Relaxed structures: SnGe5

One point defect at a time was put into SnGe5: Ge vacancy (site 5 of 5); Ge interstitial; H interstitial. The perfect cell has 24 atoms. Its lattice was held, and the atoms relaxed.

A neutral Ge vacancy (site 5 of 5) in SnGe5 (P3m1), 24-atom cell, relaxed in PBE (GPAW):
{"group": "P3m1", "cell": {"a": 8.368, "c": 10.272}, "sites": [["Ge", "1a", 0, 0, 0.4321], ["Ge", "1b", "1/3", "2/3", 0.0153], ["Ge", "1c", "2/3", "1/3", 0.0826], ["Ge", "1c", "2/3", "1/3", 0.3302], ["Ge", "3d", 0.0006, 0.5003, 0.4117], ["Ge", "3d", 0.1644, 0.3288, 0.3393], ["Ge", "3d", 0.1649, 0.3297, 0.0917], ["Ge", "3d", 0.3297, 0.1648, 0.0069], ["Ge", "3d", 0.5028, 0.0056, 0.6559], ["Sn", "1b", "1/3", "2/3", 0.7487], ["Sn", "3d", 0.2922, 0.1461, 0.7403]]}

A neutral Ge interstitial in SnGe5 (P3m1), 24-atom cell, relaxed in PBE (GPAW):
{"group": "P3m1", "cell": {"a": 8.368, "c": 10.272}, "sites": [["Ge", "1a", 0, 0, 0.4033], ["Ge", "1a", 0, 0, 0.6472], ["Ge", "1a", 0, 0, 0.9168], ["Ge", "1b", "1/3", "2/3", 0.0134], ["Ge", "1c", "2/3", "1/3", 0.1038], ["Ge", "1c", "2/3", "1/3", 0.3451], ["Ge", "3d", 0.0031, 0.5016, 0.4089], ["Ge", "3d", 0.0079, 0.5039, 0.6498], ["Ge", "3d", 0.1669, 0.3338, 0.3316], ["Ge", "3d", 0.1683, 0.3366, 0.0888], ["Ge", "3d", 0.3445, 0.1722, 0.0148], ["Sn", "1b", "1/3", "2/3", 0.7557], ["Sn", "3d", 0.343, 0.1715, 0.7475]]}

A neutral H interstitial in SnGe5 (P3m1), 24-atom cell, relaxed in PBE (GPAW):
{"group": "P3m1", "cell": {"a": 8.368, "c": 10.272}, "sites": [["Ge", "1a", 0, 0, 0.0816], ["Ge", "1a", 0, 0, 0.3219], ["Ge", "1b", "1/3", "2/3", 0.4076], ["Ge", "1b", "1/3", "2/3", 0.6478], ["Ge", "1c", "2/3", "1/3", 0.042], ["Ge", "3d", 0.0011, 0.5006, 0.3327], ["Ge", "3d", 0.0072, 0.5036, 0.0907], ["Ge", "3d", 0.1662, 0.3325, 0.0087], ["Ge", "3d", 0.3174, 0.1587, 0.6436], ["Ge", "3d", 0.3294, 0.1647, 0.4019], ["H", "1c", "2/3", "1/3", 0.8791], ["Sn", "1c", "2/3", "1/3", 0.6917], ["Sn", "3d", 0.1691, 0.3382, 0.7487]]}
